Relaxed structures: WMoS4

One point defect at a time was put into a sheet of WMoS4: Mo vacancy; S-on-Mo antisite; W-on-Mo antisite. The perfect cell has 36 atoms. Its lattice was held, and the atoms relaxed.

A neutral S-on-Mo antisite in a sheet of WMoS4, 36-atom cell, relaxed in PBE (GPAW):
36
Lattice="9.5558 5.5183 0 -9.5558 5.5183 0 0 0 16.1356" pbc="T T F"
S 0 1.73 6.524
S -3.156 1.827 6.511
S 3.156 1.827 6.511
S -4.825 4.604 6.494
S -1.696 4.602 6.504
S 1.696 4.602 6.504
S 4.825 4.604 6.494
S 0 7.329 6.493
S -3.215 7.353 6.489
S 3.215 7.353 6.489
S -1.586 10.063 6.492
S 1.586 10.063 6.492
Mo -3.259 3.68 8.068
Mo 3.259 3.68 8.068
S 0 4.425 8.068
W -7.991 6.367 8.068
W -4.803 6.43 8.068
W 4.803 6.43 8.068
W 7.991 6.367 8.068
W -1.649 6.453 8.068
W 1.649 6.453 8.068
Mo -3.172 9.176 8.068
Mo 0 9.163 8.068
Mo 3.172 9.176 8.068
S 0 1.73 9.613
S -3.156 1.827 9.626
S 3.156 1.827 9.626
S -4.825 4.604 9.643
S -1.696 4.602 9.633
S 1.696 4.602 9.633
S 4.825 4.604 9.643
S 0 7.329 9.644
S -3.215 7.353 9.648
S 3.215 7.353 9.648
S -1.586 10.063 9.645
S 1.586 10.063 9.645
